Relaxed structures: Au5Cu4Ge

Films of Au5Cu4Ge with (101) faces were cut to different thicknesses. Each has the bulk's composition, and bare surfaces. Indices refer to the conventional cell of the ordered crystal (P4/mmm). The in-plane lattice was held at the bulk's, and all atoms relaxed.

The (101) surface of Au5Cu4Ge (P4/mmm), 6.1 Å film, relaxed in PBEsol:
20
Lattice="15.7319 0 0 0 3.1054 0 0 0 18.5357" pbc="T T F"
Ge 7.277 0 6.522
Cu 0.891 0 6.74
Cu 4.728 0 6.924
Au 9.183 1.553 7.401
Au 2.75 1.553 7.595
Au 14.858 1.553 7.797
Au 12.006 1.553 7.888
Au 6.141 1.553 8.435
Cu 1.003 0 9.129
Cu 10.372 0 9.182
Cu 4.093 0 9.354
Cu 13.462 0 9.407
Au 8.324 1.553 10.101
Au 2.459 1.553 10.647
Au 15.339 1.553 10.739
Au 11.715 1.553 10.941
Au 5.282 1.553 11.135
Cu 9.737 0 11.612
Cu 13.574 0 11.796
Ge 7.188 0 12.013

The (101) surface of Au5Cu4Ge (P4/mmm), 6.1 Å film, relaxed in r2SCAN:
20
Lattice="16.1377 0 0 0 3.1017 0 0 0 18.5357" pbc="T T F"
Ge 7.494 0 6.536
Cu 0.943 0 6.77
Cu 4.877 0 6.937
Au 9.435 1.551 7.381
Au 2.859 1.551 7.538
Au 15.265 1.551 7.779
Au 12.314 1.551 7.915
Au 6.304 1.551 8.436
Cu 1.002 0 9.156
Cu 10.633 0 9.18
Cu 4.206 0 9.356
Cu 13.836 0 9.379
Au 8.534 1.551 10.1
Au 2.525 1.551 10.621
Au 15.711 1.551 10.756
Au 11.979 1.551 10.997
Au 5.403 1.551 11.154
Cu 9.961 0 11.599
Cu 13.895 0 11.766
Ge 7.344 0 12

The (101) surface of Au5Cu4Ge (P4/mmm), 9.2 Å film, relaxed in PBEsol:
30
Lattice="15.7319 0 0 0 3.1054 0 0 0 21.5959" pbc="T T F"
Cu 1.132 0 6.666
Au 9.681 1.553 6.974
Au 12.368 1.553 7.252
Cu 4.246 0 7.368
Au 15.05 1.553 7.559
Ge 7.72 0 7.708
Au 2.423 1.553 8.175
Au 5.731 1.553 8.747
Cu 10.864 0 8.758
Cu 13.497 0 9.053
Cu 0.576 0 9.294
Cu 3.766 0 9.889
Au 8.972 1.553 9.865
Au 11.93 1.553 10.595
Ge 6.916 0 10.798
Au 14.782 1.553 10.798
Au 1.901 1.553 11.001
Cu 10.065 0 11.707
Au 4.86 1.553 11.73
Cu 13.255 0 12.302
Cu 0.334 0 12.543
Cu 2.967 0 12.838
Au 8.1 1.553 12.849
Au 11.409 1.553 13.421
Ge 6.112 0 13.888
Au 14.514 1.553 14.037
Cu 9.586 0 14.228
Au 1.464 1.553 14.344
Au 4.15 1.553 14.622
Cu 12.7 0 14.93

The (101) surface of Au5Cu4Ge (P4/mmm), 12.2 Å film, relaxed in PBEsol:
40
Lattice="15.7319 0 0 0 3.1054 0 0 0 24.6561" pbc="T T F"
Au 9.868 1.553 6.646
Cu 1.395 0 7.117
Ge 7.81 0 7.237
Au 12.551 1.553 7.229
Cu 4.046 0 7.38
Au 15.255 1.553 7.946
Au 5.861 1.553 8.304
Cu 10.821 0 8.527
Au 2.586 1.553 8.729
Cu 13.476 0 9.095
Au 8.772 1.553 9.43
Cu 0.737 0 9.821
Cu 4.271 0 10.094
Au 11.765 1.553 10.413
Ge 6.797 0 10.562
Au 14.617 1.553 10.897
Cu 9.881 0 11.293
Au 2.293 1.553 11.443
Cu 12.85 0 12.226
Au 5.085 1.553 12.158
Cu 0.348 0 12.43
Au 8.114 1.553 12.498
Au 10.905 1.553 13.213
Cu 3.318 0 13.364
Au 14.313 1.553 13.759
Ge 6.401 0 14.094
Au 1.433 1.553 14.244
Cu 8.927 0 14.562
Cu 12.461 0 14.835
Au 4.426 1.553 15.226
Cu 15.454 0 15.561
Au 10.612 1.553 15.927
Cu 2.377 0 16.129
Au 7.337 1.553 16.352
Au 13.675 1.553 16.71
Cu 9.153 0 17.276
Ge 5.388 0 17.419
Au 0.648 1.553 17.428
Cu 11.803 0 17.539
Au 3.331 1.553 18.011

The (101) surface of Au5Cu4Ge (P4/mmm), 12.2 Å film, relaxed in r2SCAN:
40
Lattice="16.1377 0 0 0 3.1017 0 0 0 24.6561" pbc="T T F"
Au 10.125 1.551 6.649
Cu 1.38 0 7.198
Ge 8.033 0 7.166
Au 12.822 1.551 7.221
Cu 4.169 0 7.442
Au 15.583 1.551 7.906
Au 6.06 1.551 8.206
Cu 11.068 0 8.562
Au 2.664 1.551 8.747
Cu 13.797 0 9.074
Au 8.945 1.551 9.418
Cu 0.747 0 9.805
Cu 4.427 0 10.077
Au 12.095 1.551 10.424
Ge 6.952 0 10.567
Au 14.986 1.551 10.876
Cu 10.152 0 11.249
Au 2.346 1.551 11.461
Au 5.184 1.551 12.178
Cu 13.197 0 12.253
Cu 0.342 0 12.403
Au 8.354 1.551 12.479
Au 11.192 1.551 13.195
Cu 3.387 0 13.407
Au 14.69 1.551 13.78
Ge 6.587 0 14.089
Au 1.444 1.551 14.232
Cu 9.112 0 14.58
Cu 12.791 0 14.851
Au 4.594 1.551 15.238
Cu 15.88 0 15.582
Au 10.875 1.551 15.909
Cu 2.471 0 16.094
Au 7.479 1.551 16.45
Au 14.094 1.551 16.75
Cu 9.37 0 17.215
Au 0.716 1.551 17.436
Ge 5.506 0 17.49
Cu 12.159 0 17.458
Au 3.414 1.551 18.007
